Relaxed structures: CuGeNO

In CuGeNO, a fraction x of the Cu atoms was replaced by Ag. Every composition used one cell of 8 atoms with 2 of these sites, and the atoms and the lattice relaxed.

CuGeNO (Pmc21), relaxed in PBEsol (our DFT code):
{"group": "Pmc2_1", "cell": {"a": 3.07, "b": 6.739, "c": 5.077}, "sites": [["Cu", "2a", 0, 0.0111, 0.9732], ["Ge", "2b", 0.5, 0.3506, 0.6524], ["N", "2a", 0, 0.2035, 0.7108], ["O", "2b", 0.5, 0.4172, 0.3132]]}

CuGeNO (Pmc21), relaxed in mBEEF (VASP):
{"group": "Pmc2_1", "cell": {"a": 3.068, "b": 6.767, "c": 5.175}, "sites": [["Cu", "2a", 0, 0.0062, 0.9607], ["Ge", "2b", 0.5, 0.3522, 0.6552], ["N", "2a", 0, 0.2067, 0.7039], ["O", "2b", 0.5, 0.4269, 0.3298]]}

CuGeNO (Pmc21), relaxed in r2SCAN+D3(BJ)-ATM (our DFT code):
{"group": "Pmc2_1", "cell": {"a": 3.057, "b": 6.73, "c": 5.057}, "sites": [["Cu", "2a", 0, 0.0125, 0.9756], ["Ge", "2b", 0.5, 0.3515, 0.6507], ["N", "2a", 0, 0.2065, 0.7111], ["O", "2b", 0.5, 0.4176, 0.3122]]}

CuAgGe2N2O2 (Pm), relaxed in PBEsol (our DFT code):
{"group": "Pm", "cell": {"a": 5.236, "b": 3.069, "c": 6.935, "beta": 93.76}, "sites": [["Ag", "1a", 0.028, 0, 0.9852], ["Cu", "1a", 0.5327, 0, 0.0088], ["Ge", "1b", 0.3607, 0.5, 0.6433], ["Ge", "1b", 0.8362, 0.5, 0.3588], ["N", "1a", 0.3145, 0, 0.7852], ["N", "1a", 0.7729, 0, 0.216], ["O", "1b", 0.171, 0.5, 0.4236], ["O", "1b", 0.6849, 0.5, 0.5792]]}

CuAgGe2N2O2 (Pm), relaxed in mBEEF (VASP):
{"group": "Pm", "cell": {"a": 5.291, "b": 3.07, "c": 7.009, "beta": 93.53}, "sites": [["Ag", "1a", 0.0449, 0, 0.9937], ["Cu", "1a", 0.5488, 0, 0.0019], ["Ge", "1b", 0.3553, 0.5, 0.6425], ["Ge", "1b", 0.8317, 0.5, 0.3583], ["N", "1a", 0.3202, 0, 0.7829], ["N", "1a", 0.7794, 0, 0.218], ["O", "1b", 0.1542, 0.5, 0.4358], ["O", "1b", 0.6663, 0.5, 0.5669]]}

CuAgGe2N2O2 (Pm), relaxed in r2SCAN+D3(BJ)-ATM (our DFT code):
{"group": "Pm", "cell": {"a": 5.206, "b": 3.057, "c": 6.937, "beta": 94.22}, "sites": [["Ag", "1a", 0.0207, 0, 0.9804], ["Cu", "1a", 0.5279, 0, 0.0111], ["Ge", "1b", 0.3652, 0.5, 0.6421], ["Ge", "1b", 0.8378, 0.5, 0.3606], ["N", "1a", 0.316, 0, 0.7812], ["N", "1a", 0.7691, 0, 0.2208], ["O", "1b", 0.1739, 0.5, 0.423], ["O", "1b", 0.69, 0.5, 0.5808]]}

AgGeNO (Pmc21), relaxed in PBEsol (our DFT code):
{"group": "Pmc2_1", "cell": {"a": 3.068, "b": 7.1, "c": 5.429}, "sites": [["Ag", "2a", 0, 0.0103, 0.9618], ["Ge", "2b", 0.5, 0.3645, 0.6526], ["N", "2a", 0, 0.2253, 0.7], ["O", "2b", 0.5, 0.4297, 0.3352]]}

AgGeNO (Pmc21), relaxed in mBEEF (VASP):
{"group": "Pmc2_1", "cell": {"a": 3.074, "b": 7.143, "c": 5.478}, "sites": [["Ag", "2a", 0, 0.0113, 0.9585], ["Ge", "2b", 0.5, 0.3645, 0.6511], ["N", "2a", 0, 0.2276, 0.6945], ["O", "2b", 0.5, 0.4406, 0.3455]]}

AgGeNO (Pmc21), relaxed in r2SCAN+D3(BJ)-ATM (our DFT code):
{"group": "Pmc2_1", "cell": {"a": 3.057, "b": 7.1, "c": 5.403}, "sites": [["Ag", "2a", 0, 0.0152, 0.9701], ["Ge", "2b", 0.5, 0.3665, 0.6485], ["N", "2a", 0, 0.2303, 0.701], ["O", "2b", 0.5, 0.4279, 0.3299]]}
